Crystal record: Y3Si4 (Cmcm)

The starting structure is a calculated one, made by putting other elements into a structure from the Materials Project or the Crystallography Open Database and relaxing it with the learned potential PET-OMat.

PBEsol: plane-wave DFT (our DFT code), gave the structure
PET-MAD-S 1.6: machine-learned potential, relaxed for itself
TASK: meta-GGA DFT (VASP), at the PBEsol geometry

Computing times, on virtual CPUs of a shared AMD EPYC server
Method | k-points | One run
PBEsol (our DFT code) | 9×9×3 | 51 s on 1 CPU
TASK (VASP) | 9×9×3 | not given
r2SCAN (our DFT code) | 9×9×3 | 39 s on 1 CPU
HSE06 (our DFT code) | 9×9×3 | 1.8 min on 8 CPUs
HSE12 (our DFT code) | 9×9×3 | 2.8 min on 8 CPUs
PET-MAD-S 1.6 | n/a | under 1 s on 1 CPU
One run is the wall time to compute the 14-atom cell from scratch, at fixed geometry with those k-points, plus any analysis of its bands, orbitals and charges, which differs between methods.

TASK is a meta-GGA for band gaps, whose exchange depends strongly on the kinetic energy density, with LDA correlation. The density of states is a broadened average over interpolated bands, and can be 20% or more from the value at the Fermi level itself.

The crystal is orthorhombic (Cmcm). Its primitive cell in POSCAR format:
Y3Si4
1.0
1.9677 -5.2101 0
1.9677 5.2101 0
0 0 13.5343
Si Y
8 6
Direct
0 0 0
0 0 0.5
0.2597 0.7403 0.25
0.7403 0.2597 0.75
0.6011 0.3989 0.6055
0.3989 0.6011 0.3945
0.3989 0.6011 0.1055
0.6011 0.3989 0.8945
0.9813 0.0187 0.25
0.0187 0.9813 0.75
0.6865 0.3135 0.0987
0.3135 0.6865 0.9013
0.3135 0.6865 0.5987
0.6865 0.3135 0.4013

Property | Method and value
Formation energy (eV/atom) | PBEsol gives −0.816, PET-MAD-S 1.6 gives −0.759
Bulk modulus (GPa) | PBEsol gives 84, PET-MAD-S 1.6 gives 70
Density of states within 0.4 eV of E_F (states/eV per atom) | PBEsol gives 0.38, TASK gives 0.29
Shear modulus (GPa) | PBEsol gives 60, PET-MAD-S 1.6 gives 51

At 0 K, PBEsol finds no imaginary vibration at the zone centre, though PET-MAD-S 1.6 finds it unstable, with imaginary vibration in a supercell of 56 atoms (down to 89i cm⁻¹).